Relaxed structures: CaMo2O5

Biaxial strain was applied to CaMo2O5 in the (100) plane. Positive strain is tensile. The atoms and the rest of the lattice relaxed, so that the only stress is the imposed one.

CaMo2O5 (P21/m), relaxed in r2SCAN:
{"group": "P2_1/m", "cell": {"a": 5.247, "b": 3.336, "c": 11.825, "beta": 90.01}, "sites": [["Ca", "2e", 0.0625, 0.75, 0.75], ["Mo", "2e", 0.471, 0.75, 0.0883], ["Mo", "2e", 0.4711, 0.75, 0.4118], ["O", "2e", 0.1527, 0.75, 0.1375], ["O", "2e", 0.1529, 0.75, 0.3624], ["O", "2e", 0.3167, 0.75, 0.5816], ["O", "2e", 0.3169, 0.75, 0.9184], ["O", "2e", 0.3881, 0.25, 0.75]]}

CaMo2O5 (P21/m), relaxed in HSE06:
{"group": "P2_1/m", "cell": {"a": 5.301, "b": 3.322, "c": 11.76, "beta": 90.01}, "sites": [["Ca", "2e", 0.0629, 0.75, 0.75], ["Mo", "2e", 0.4723, 0.75, 0.088], ["Mo", "2e", 0.4724, 0.75, 0.412], ["O", "2e", 0.1612, 0.75, 0.1371], ["O", "2e", 0.1613, 0.75, 0.3629], ["O", "2e", 0.3183, 0.75, 0.5822], ["O", "2e", 0.3184, 0.75, 0.9177], ["O", "2e", 0.3855, 0.25, 0.75]]}

CaMo2O5 (P21/m), -1.5% biaxial strain in the (100) plane, relaxed in r2SCAN:
{"group": "P2_1/m", "cell": {"a": 5.328, "b": 3.287, "c": 11.65, "beta": 90.01}, "sites": [["Ca", "2e", 0.0601, 0.75, 0.7499], ["Mo", "2e", 0.4706, 0.75, 0.089], ["Mo", "2e", 0.4707, 0.75, 0.4112], ["O", "2e", 0.1568, 0.75, 0.1381], ["O", "2e", 0.1568, 0.75, 0.3617], ["O", "2e", 0.314, 0.75, 0.5815], ["O", "2e", 0.3144, 0.75, 0.9183], ["O", "2e", 0.3864, 0.25, 0.75]]}

CaMo2O5 (P21/m), -1.5% biaxial strain in the (100) plane, relaxed in PBEsol (doubtful: it relaxed to a cell whose proportions differ from the given one's by over 8%):
{"group": "P2_1/m", "cell": {"a": 5.318, "b": 3.256, "c": 11.597, "beta": 90.02}, "sites": [["Ca", "2e", 0.0608, 0.75, 0.7498], ["Mo", "2e", 0.4693, 0.75, 0.411], ["Mo", "2e", 0.4693, 0.75, 0.0892], ["O", "2e", 0.1545, 0.75, 0.3606], ["O", "2e", 0.1546, 0.75, 0.1393], ["O", "2e", 0.3125, 0.75, 0.5801], ["O", "2e", 0.3131, 0.75, 0.9197], ["O", "2e", 0.3876, 0.25, 0.75]]}

CaMo2O5 (P21/m), -1.5% biaxial strain in the (100) plane, relaxed in HSE03:
{"group": "P2_1/m", "cell": {"a": 5.374, "b": 3.277, "c": 11.589, "beta": 90.02}, "sites": [["Ca", "2e", 0.0601, 0.75, 0.75], ["Mo", "2e", 0.4718, 0.75, 0.4114], ["Mo", "2e", 0.4719, 0.75, 0.0887], ["O", "2e", 0.164, 0.75, 0.1379], ["O", "2e", 0.164, 0.75, 0.3622], ["O", "2e", 0.3166, 0.75, 0.5823], ["O", "2e", 0.3168, 0.75, 0.9178], ["O", "2e", 0.3845, 0.25, 0.7499]]}

CaMo2O5 (P21/m), -1.5% biaxial strain in the (100) plane, relaxed in HSE06:
{"group": "P2_1/m", "cell": {"a": 5.375, "b": 3.273, "c": 11.584, "beta": 90.02}, "sites": [["Ca", "2e", 0.06, 0.25, 0.25], ["Mo", "2e", 0.4719, 0.25, 0.5886], ["Mo", "2e", 0.4719, 0.25, 0.9114], ["O", "2e", 0.1643, 0.25, 0.6378], ["O", "2e", 0.1644, 0.25, 0.8622], ["O", "2e", 0.3164, 0.25, 0.0823], ["O", "2e", 0.3165, 0.25, 0.4177], ["O", "2e", 0.3846, 0.75, 0.2499]]}

CaMo2O5 (P21/m), +1.5% biaxial strain in the (100) plane, relaxed in r2SCAN:
{"group": "P2_1/m", "cell": {"a": 5.164, "b": 3.387, "c": 12.004, "beta": 90.01}, "sites": [["Ca", "2e", 0.0648, 0.75, 0.7498], ["Mo", "2e", 0.4714, 0.75, 0.4123], ["Mo", "2e", 0.4716, 0.75, 0.0879], ["O", "2e", 0.1481, 0.75, 0.3632], ["O", "2e", 0.1482, 0.75, 0.1363], ["O", "2e", 0.3202, 0.75, 0.5815], ["O", "2e", 0.321, 0.75, 0.9181], ["O", "2e", 0.3897, 0.25, 0.7503]]}

CaMo2O5 (P21/m), +1.5% biaxial strain in the (100) plane, relaxed in PBEsol (doubtful: it relaxed to a cell whose proportions differ from the given one's by over 8%):
{"group": "P2_1/m", "cell": {"a": 5.154, "b": 3.355, "c": 11.95, "beta": 90.04}, "sites": [["Ca", "2e", 0.066, 0.75, 0.7496], ["Mo", "2e", 0.4696, 0.75, 0.4124], ["Mo", "2e", 0.4699, 0.75, 0.0881], ["O", "2e", 0.1454, 0.75, 0.3619], ["O", "2e", 0.1454, 0.75, 0.1377], ["O", "2e", 0.3193, 0.75, 0.58], ["O", "2e", 0.3208, 0.75, 0.9196], ["O", "2e", 0.3924, 0.25, 0.7501]]}

CaMo2O5 (P21/m), +1.5% biaxial strain in the (100) plane, relaxed in HSE03:
{"group": "P2_1/m", "cell": {"a": 5.222, "b": 3.377, "c": 11.942, "beta": 90.02}, "sites": [["Ca", "2e", 0.0655, 0.75, 0.75], ["Mo", "2e", 0.473, 0.75, 0.0876], ["Mo", "2e", 0.4732, 0.75, 0.4125], ["O", "2e", 0.1575, 0.75, 0.1363], ["O", "2e", 0.1577, 0.75, 0.3637], ["O", "2e", 0.3211, 0.75, 0.9178], ["O", "2e", 0.3211, 0.75, 0.5822], ["O", "2e", 0.386, 0.25, 0.75]]}

CaMo2O5 (P21/m), +3% biaxial strain in the (100) plane, relaxed in r2SCAN:
{"group": "P2_1/m", "cell": {"a": 5.077, "b": 3.437, "c": 12.182, "beta": 90.01}, "sites": [["Ca", "2e", 0.0676, 0.25, 0.2502], ["Mo", "2e", 0.4717, 0.25, 0.5871], ["Mo", "2e", 0.4719, 0.25, 0.9126], ["O", "2e", 0.1425, 0.25, 0.6356], ["O", "2e", 0.1427, 0.25, 0.8649], ["O", "2e", 0.3247, 0.25, 0.4183], ["O", "2e", 0.3255, 0.25, 0.0819], ["O", "2e", 0.3918, 0.75, 0.2497]]}

CaMo2O5 (P21/m), +3% biaxial strain in the (100) plane, relaxed in PBEsol (doubtful: it relaxed to a cell whose proportions differ from the given one's by over 8%):
{"group": "P2_1/m", "cell": {"a": 5.069, "b": 3.405, "c": 12.127, "beta": 90.03}, "sites": [["Ca", "2e", 0.0691, 0.75, 0.7498], ["Mo", "2e", 0.4698, 0.75, 0.4129], ["Mo", "2e", 0.4701, 0.75, 0.0875], ["O", "2e", 0.1399, 0.75, 0.1367], ["O", "2e", 0.1399, 0.75, 0.3629], ["O", "2e", 0.3248, 0.75, 0.5801], ["O", "2e", 0.3256, 0.75, 0.9197], ["O", "2e", 0.3948, 0.25, 0.7501]]}

CaMo2O5 (P21/m), +3% biaxial strain in the (100) plane, other dimensions held, relaxed in r2SCAN:
{"group": "P2_1/m", "cell": {"a": 5.246, "b": 3.437, "c": 12.182, "beta": 90.02}, "sites": [["Ca", "2e", 0.0693, 0.75, 0.7496], ["Mo", "2e", 0.4726, 0.75, 0.4124], ["Mo", "2e", 0.4729, 0.75, 0.088], ["O", "2e", 0.1553, 0.75, 0.1371], ["O", "2e", 0.1553, 0.75, 0.3626], ["O", "2e", 0.3275, 0.75, 0.5814], ["O", "2e", 0.3285, 0.75, 0.9181], ["O", "2e", 0.3857, 0.25, 0.7503]]}

CaMo2O5 (P21/m), +3% biaxial strain in the (100) plane, other dimensions held, relaxed in PBEsol (doubtful: it relaxed to a cell whose proportions differ from the given one's by over 8%):
{"group": "P2_1/m", "cell": {"a": 5.237, "b": 3.405, "c": 12.127, "beta": 90.03}, "sites": [["Ca", "2e", 0.0698, 0.75, 0.7496], ["Mo", "2e", 0.4711, 0.75, 0.4124], ["Mo", "2e", 0.4714, 0.75, 0.0881], ["O", "2e", 0.1527, 0.75, 0.361], ["O", "2e", 0.1529, 0.75, 0.1386], ["O", "2e", 0.328, 0.75, 0.5799], ["O", "2e", 0.329, 0.75, 0.9198], ["O", "2e", 0.3885, 0.25, 0.7502]]}

CaMo2O5 (P21/m), +3% biaxial strain in the (100) plane, other dimensions held, relaxed in HSE03:
{"group": "P2_1/m", "cell": {"a": 5.298, "b": 3.427, "c": 12.118, "beta": 90.01}, "sites": [["Ca", "2e", 0.0711, 0.75, 0.75], ["Mo", "2e", 0.4744, 0.75, 0.0875], ["Mo", "2e", 0.4746, 0.75, 0.4125], ["O", "2e", 0.1643, 0.75, 0.1364], ["O", "2e", 0.1645, 0.75, 0.3635], ["O", "2e", 0.327, 0.75, 0.9176], ["O", "2e", 0.3271, 0.75, 0.5823], ["O", "2e", 0.3821, 0.25, 0.75]]}

CaMo2O5 (P21/m), +3% biaxial strain in the (100) plane, other dimensions held, relaxed in HSE06:
{"group": "P2_1/m", "cell": {"a": 5.299, "b": 3.422, "c": 12.113, "beta": 90.0}, "sites": [["Ca", "2e", 0.0712, 0.75, 0.75], ["Mo", "2e", 0.4744, 0.75, 0.0873], ["Mo", "2e", 0.4746, 0.75, 0.4127], ["O", "2e", 0.1647, 0.75, 0.1363], ["O", "2e", 0.165, 0.75, 0.3636], ["O", "2e", 0.3263, 0.75, 0.9176], ["O", "2e", 0.3264, 0.75, 0.5824], ["O", "2e", 0.3823, 0.25, 0.75]]}
